Relaxed structures: ZrO2

Biaxial strain was applied to ZrO2 in the (001) plane. Positive strain is tensile. The atoms and the rest of the lattice relaxed, so that the only stress is the imposed one.

ZrO2 (I41/amd), -1.5% biaxial strain in the (001) plane, relaxed in PBEsol (VASP):
{"group": "I4_1/amd", "origin": 2, "cell": {"a": 3.941, "c": 10.879}, "sites": [["O", "8e", 0, 0.25, 0.0737], ["Zr", "4a", 0, 0.25, 0.875]]}

ZrO2 (I41/amd), +1.5% biaxial strain in the (001) plane, relaxed in PBEsol (VASP):
{"group": "I4_1/amd", "origin": 2, "cell": {"a": 4.061, "c": 10.462}, "sites": [["O", "8e", 0, 0.25, 0.0788], ["Zr", "4a", 0, 0.25, 0.875]]}

ZrO2 (I41/amd), +3% biaxial strain in the (001) plane, relaxed in PBEsol (VASP):
{"group": "I4_1/amd", "origin": 2, "cell": {"a": 4.121, "c": 10.284}, "sites": [["O", "8e", 0, 0.25, 0.169], ["Zr", "4b", 0, 0.25, 0.375]]}

ZrO2 (I41/amd), +3% biaxial strain in the (001) plane, other dimensions held, relaxed in PBEsol (VASP):
{"group": "I4_1/amd", "origin": 2, "cell": {"a": 4.121, "c": 10.661}, "sites": [["O", "8e", 0, 0.25, 0.1731], ["Zr", "4b", 0, 0.25, 0.375]]}
